Relaxed structures: CuInTe2

In CuInTe2, every Cu atom was replaced by Li, Ag or Au. Each began in the structure of CuInTe2, and the atoms and the lattice relaxed within its symmetry.

CuInTe2 (I-42d), relaxed in optB88-vdW (CP2K):
{"group": "I-42d", "cell": {"a": 6.341, "c": 12.712}, "sites": [["Cu", "4a", 0, 0, 0], ["In", "4b", 0, 0, 0.5], ["Te", "8d", 0.216, 0.25, 0.125]]}

LiInTe2 (I-42d), relaxed in r2SCAN+D3(BJ)-ATM (our DFT code):
{"group": "I-42d", "cell": {"a": 6.44, "c": 12.617}, "sites": [["In", "4b", 0, 0, 0.5], ["Li", "4a", 0, 0, 0], ["Te", "8d", 0.2423, 0.25, 0.125]]}

AgInTe2 (I-42d), relaxed in r2SCAN+D3(BJ)-ATM (our DFT code):
{"group": "I-42d", "cell": {"a": 6.487, "c": 12.775}, "sites": [["Ag", "4a", 0, 0, 0], ["In", "4b", 0, 0, 0.5], ["Te", "8d", 0.2464, 0.25, 0.125]]}

AuInTe2 (I-42d), relaxed in r2SCAN+D3(BJ)-ATM (our DFT code):
{"group": "I-42d", "cell": {"a": 6.412, "c": 12.814}, "sites": [["Au", "4a", 0, 0, 0], ["In", "4b", 0, 0, 0.5], ["Te", "8d", 0.2376, 0.25, 0.125]]}

AuInTe2 (I-42d), relaxed in optB88-vdW (CP2K):
{"group": "I-42d", "cell": {"a": 6.545, "c": 13.078}, "sites": [["Au", "4a", 0, 0, 0], ["In", "4b", 0, 0, 0.5], ["Te", "8d", 0.2374, 0.25, 0.125]]}
